Relaxed structures: GaAl6As5Sb2

One point defect at a time was put into GaAl6As5Sb2: Al vacancy (site 2 of 6); Al vacancy (site 6 of 6); As-on-Sb antisite (site 2 of 2). The perfect cell has 42 atoms. Its lattice was held, and the atoms relaxed.

GaAl6As5Sb2 (Cm), relaxed in r2SCAN (VASP):
{"group": "Cm", "cell": {"a": 7.127, "b": 4.115, "c": 23.688, "beta": 95.76}, "sites": [["Al", "2a", 0.0019, 0, 0.0056], ["Al", "2a", 0.0706, 0.5, 0.7116], ["Al", "2a", 0.1392, 0, 0.4175], ["Al", "2a", 0.2143, 0.5, 0.1428], ["Al", "2a", 0.2895, 0, 0.8685], ["Al", "2a", 0.3582, 0.5, 0.5745], ["As", "2a", 0.0367, 0, 0.1101], ["As", "2a", 0.249, 0.5, 0.2471], ["As", "2a", 0.3243, 0, 0.9728], ["As", "2a", 0.393, 0.5, 0.6789], ["As", "2a", 0.4617, 0, 0.3851], ["Ga", "2a", 0.4268, 0, 0.2805], ["Sb", "2a", 0.1082, 0.5, 0.8246], ["Sb", "2a", 0.1768, 0, 0.5306]]}

GaAl6As5Sb2 (Cm), relaxed in PBEsol (VASP):
{"group": "Cm", "cell": {"a": 7.124, "b": 4.113, "c": 23.676, "beta": 95.76}, "sites": [["Al", "2a", 0.0019, 0, 0.0056], ["Al", "2a", 0.0706, 0.5, 0.7116], ["Al", "2a", 0.1392, 0, 0.4175], ["Al", "2a", 0.2144, 0.5, 0.1429], ["Al", "2a", 0.2895, 0, 0.8684], ["Al", "2a", 0.3581, 0.5, 0.5744], ["As", "2a", 0.0368, 0, 0.1102], ["As", "2a", 0.249, 0.5, 0.2474], ["As", "2a", 0.3243, 0, 0.9728], ["As", "2a", 0.393, 0.5, 0.6789], ["As", "2a", 0.4617, 0, 0.385], ["Ga", "2a", 0.4268, 0, 0.2805], ["Sb", "2a", 0.1081, 0.5, 0.8244], ["Sb", "2a", 0.1768, 0, 0.5304]]}

A neutral Al vacancy (site 2 of 6) in GaAl6As5Sb2 (Cm), 42-atom cell, spin-polarized, relaxed in r2SCAN (VASP):
41
Lattice="-6.1719 -3.5633 0 -6.1719 3.5633 0 2.0573 -1.1878 -23.5689" pbc="T T T"
Al -6.211 -1.213 -23.507
Al -2.055 -1.141 -23.507
Al -4.071 2.35 -23.51
As -6.169 -1.188 -21.014
As -2.056 -1.19 -21.014
As -4.114 2.375 -21.015
Al -8.228 -0.004 -20.252
Al -4.11 0.001 -20.252
Al -0.001 0.001 -20.253
As -8.228 0 -17.773
As -4.114 -0.001 -17.773
As 0.001 -0.001 -17.773
Ga -4.114 -2.377 -16.985
Ga -6.17 1.188 -16.985
Ga -2.057 1.187 -16.985
As -4.114 -2.378 -14.503
As -6.17 1.188 -14.503
As -2.058 1.188 -14.503
Al -6.171 -1.188 -13.743
Al -2.057 -1.188 -13.743
Al -4.114 2.375 -13.729
Sb -6.173 -1.187 -11.063
Sb -2.059 -1.187 -11.063
Sb -4.116 2.377 -11.038
Al -8.222 0.006 -9.965
Al -4.116 -0.009 -9.965
Al -0.011 0.006 -9.966
As -8.22 0.008 -7.516
As -4.117 -0.012 -7.516
As -0.015 0.008 -7.516
Al -4.117 -2.395 -6.707
Al -6.157 1.2 -6.707
Al -2.078 1.2 -6.707
Sb -4.118 -2.738 -4.035
Sb -5.86 1.372 -4.035
Sb -2.372 1.37 -4.032
Al -6.173 -1.185 -3.134
Al -2.06 -1.188 -3.134
As -4.111 2.373 -0.756
As -6.169 -1.189 -0.672
As -2.055 -1.19 -0.672

A neutral Al vacancy (site 2 of 6) in GaAl6As5Sb2 (Cm), 42-atom cell, spin-polarized, relaxed in PBEsol (VASP):
41
Lattice="-6.1694 -3.5619 0 -6.1694 3.5619 0 2.0565 -1.1873 -23.557" pbc="T T T"
Al -6.225 -1.221 -23.528
Al -2.055 -1.122 -23.528
Al -4.054 2.341 -23.53
As -6.172 -1.19 -21.027
As -2.055 -1.184 -21.027
As -4.108 2.372 -21.028
Al -8.225 -0.002 -20.261
Al -4.111 0 -20.261
Al 0 0 -20.261
As -8.225 0.002 -17.773
As -4.114 -0.002 -17.773
As 0.001 -0.001 -17.772
Ga -4.113 -2.377 -16.986
Ga -6.168 1.188 -16.986
Ga -2.058 1.188 -16.988
As -4.113 -2.378 -14.501
As -6.167 1.188 -14.501
As -2.059 1.189 -14.502
Al -6.169 -1.187 -13.732
Al -2.056 -1.187 -13.732
Al -4.113 2.374 -13.712
Sb -6.171 -1.187 -11.051
Sb -2.058 -1.186 -11.051
Sb -4.114 2.375 -11.019
Al -8.216 0.007 -9.935
Al -4.114 -0.012 -9.935
Al -0.013 0.007 -9.936
As -8.213 0.008 -7.479
As -4.114 -0.015 -7.479
As -0.014 0.008 -7.48
Al -4.114 -2.396 -6.662
Al -6.151 1.199 -6.662
Al -2.077 1.199 -6.662
Sb -10.284 0.778 -3.989
Sb -5.816 1.394 -3.989
Sb -2.411 1.392 -3.988
Al -6.17 -1.186 -3.149
Al -2.058 -1.188 -3.149
As -4.11 2.373 -0.882
As -6.168 -1.188 -0.679
As -2.055 -1.189 -0.679

A neutral Al vacancy (site 6 of 6) in GaAl6As5Sb2 (Cm), 42-atom cell, spin-polarized, relaxed in r2SCAN (VASP):
41
Lattice="-6.1719 -3.5633 0 -6.1719 3.5633 0 2.0573 -1.1878 -23.5689" pbc="T T T"
Al -6.167 -1.181 -23.332
Al -2.07 -1.18 -23.342
Al -4.118 2.368 -23.332
As -10.287 -1.175 -20.901
As -6.183 -1.193 -20.901
As -2.017 -1.211 -20.909
Al -6.16 -3.555 -20.189
Al -8.23 -0.014 -20.189
As -4.112 -0.002 -17.975
As -6.171 -3.563 -17.732
As -8.229 -0.001 -17.732
Ga -4.113 -2.32 -17.053
Ga -6.12 1.158 -17.058
Ga -2.105 1.158 -17.053
As -4.114 -2.363 -14.545
As -6.16 1.181 -14.548
As -2.068 1.181 -14.545
Al -10.286 -1.185 -13.805
Al -6.175 -1.19 -13.805
Al -2.053 -1.19 -13.805
Sb -10.288 -1.183 -11.108
Sb -6.177 -1.189 -11.108
Sb -2.054 -1.19 -11.108
Al -8.231 0 -10.027
Al -4.115 0 -10.039
Al -0.001 0.001 -10.027
As -8.231 0 -7.566
As -4.115 0 -7.574
As -0.001 0.001 -7.566
Al -4.116 -2.373 -6.787
Al -6.172 1.188 -6.789
Al -2.06 1.188 -6.787
Sb -4.118 -2.373 -4.118
Sb -6.175 1.19 -4.121
Sb -2.061 1.189 -4.118
Al -6.176 -1.185 -3.024
Al -2.06 -1.186 -3.023
Al -4.119 2.377 -3.024
As -6.176 -1.185 -0.586
As -2.059 -1.187 -0.585
As -4.119 2.378 -0.586

A neutral Al vacancy (site 6 of 6) in GaAl6As5Sb2 (Cm), 42-atom cell, spin-polarized, relaxed in PBEsol (VASP) (doubtful):
41
Lattice="-6.1694 -3.5619 0 -6.1694 3.5619 0 2.0565 -1.1873 -23.557" pbc="T T T"
Al -6.147 -1.177 -23.264
Al -2.074 -1.177 -23.267
Al -4.111 2.35 -23.264
As -6.043 -1.118 -20.812
As -2.184 -1.114 -20.816
As -4.11 2.231 -20.812
Al -8.224 0.002 -20.227
Al -0.001 -0.003 -20.227
As -4.118 0.003 -18.111
As -8.229 0.002 -17.757
As -0.004 0.001 -17.757
Ga -4.117 -2.302 -17.094
Ga -6.112 1.154 -17.091
Ga -2.121 1.154 -17.094
As -4.114 -2.356 -14.584
As -6.155 1.179 -14.581
As -2.073 1.179 -14.584
Al -10.283 -1.18 -13.826
Al -6.176 -1.191 -13.826
Al -2.053 -1.19 -13.826
Sb -10.282 -1.182 -11.125
Sb -6.174 -1.19 -11.125
Sb -2.052 -1.19 -11.125
Al -8.225 0 -10.028
Al -4.113 0 -10.042
Al 0 -0.001 -10.028
As -8.224 0 -7.558
As -4.113 0 -7.568
As 0.001 -0.002 -7.558
Al -4.112 -2.374 -6.774
Al -6.167 1.186 -6.766
Al -2.057 1.186 -6.774
Sb -4.112 -2.374 -4.103
Sb -6.168 1.186 -4.09
Sb -2.056 1.186 -4.103
Al -10.276 -1.185 -2.987
Al -6.169 -1.194 -2.987
Al -2.06 -1.185 -2.987
As -10.272 -1.184 -0.541
As -6.168 -1.198 -0.541
As -2.062 -1.184 -0.541

A neutral As-on-Sb antisite (site 2 of 2) in GaAl6As5Sb2 (Cm), 42-atom cell, relaxed in r2SCAN (VASP):
42
Lattice="-6.1719 -3.5633 0 -6.1719 3.5633 0 2.0573 -1.1878 -23.5689" pbc="T T T"
Al -6.173 -1.189 -23.44
Al -2.057 -1.186 -23.44
Al -4.113 2.374 -23.436
As -6.173 -1.188 -20.968
As -2.057 -1.187 -20.968
As -4.114 2.375 -20.961
Al -8.227 0.002 -20.179
Al -4.115 -0.003 -20.179
Al -0.002 0.001 -20.179
As -8.223 0.006 -17.711
As -4.116 -0.009 -17.711
As -0.009 0.005 -17.711
Ga -4.116 -2.391 -16.91
Ga -6.159 1.196 -16.91
Ga -2.073 1.197 -16.91
As -4.115 -2.394 -14.436
As -6.156 1.197 -14.436
As -2.074 1.197 -14.436
Al -6.172 -1.188 -13.7
Al -2.058 -1.188 -13.7
Al -4.115 2.376 -13.576
As -4.114 2.375 -11.056
Sb -6.172 -1.188 -11.046
Sb -2.057 -1.188 -11.046
Al -8.341 -0.065 -10.102
Al 0.113 -0.065 -10.102
Al -4.114 0.13 -10.102
As -8.244 -0.01 -7.631
As -4.114 0.018 -7.631
As 0.017 -0.01 -7.631
Al -4.114 -2.37 -6.844
Al -6.176 1.184 -6.844
Al -2.052 1.185 -6.844
Sb -4.114 -2.369 -4.17
Sb -6.177 1.184 -4.17
Sb -2.051 1.184 -4.17
Al -6.171 -1.189 -3.118
Al -2.056 -1.188 -3.118
Al -4.115 2.376 -3.135
As -6.171 -1.189 -0.652
As -2.056 -1.188 -0.652
As -4.115 2.376 -0.664

A neutral As-on-Sb antisite (site 2 of 2) in GaAl6As5Sb2 (Cm), 42-atom cell, relaxed in PBEsol (VASP):
42
Lattice="-6.1694 -3.5619 0 -6.1694 3.5619 0 2.0565 -1.1873 -23.557" pbc="T T T"
Al -6.171 -1.189 -23.428
Al -2.056 -1.185 -23.428
Al -4.111 2.373 -23.423
As -6.17 -1.188 -20.954
As -2.056 -1.186 -20.954
As -4.112 2.374 -20.946
Al -8.223 0.002 -20.167
Al -4.113 -0.003 -20.167
Al -0.002 0.001 -20.167
As -8.218 0.005 -17.696
As -4.114 -0.01 -17.696
As -0.009 0.005 -17.696
Ga -4.113 -2.39 -16.903
Ga -6.156 1.196 -16.903
Ga -2.071 1.196 -16.903
As -4.113 -2.393 -14.432
As -6.154 1.196 -14.432
As -2.072 1.196 -14.433
Al -6.169 -1.187 -13.694
Al -2.057 -1.187 -13.694
Al -4.113 2.375 -13.573
As -4.113 2.375 -11.058
Sb -6.17 -1.187 -11.042
Sb -2.057 -1.187 -11.042
Al -8.339 -0.065 -10.098
Al 0.112 -0.065 -10.098
Al -4.113 0.13 -10.098
As -8.241 -0.009 -7.626
As -4.113 0.018 -7.626
As 0.016 -0.009 -7.625
Al -4.113 -2.368 -6.84
Al -6.175 1.184 -6.84
Al -2.051 1.184 -6.84
Sb -4.112 -2.366 -4.172
Sb -6.176 1.183 -4.172
Sb -2.05 1.184 -4.172
Al -6.169 -1.188 -3.115
Al -2.056 -1.187 -3.115
Al -4.114 2.375 -3.137
As -4.114 2.375 -0.663
As -6.169 -1.188 -0.648
As -2.056 -1.187 -0.648
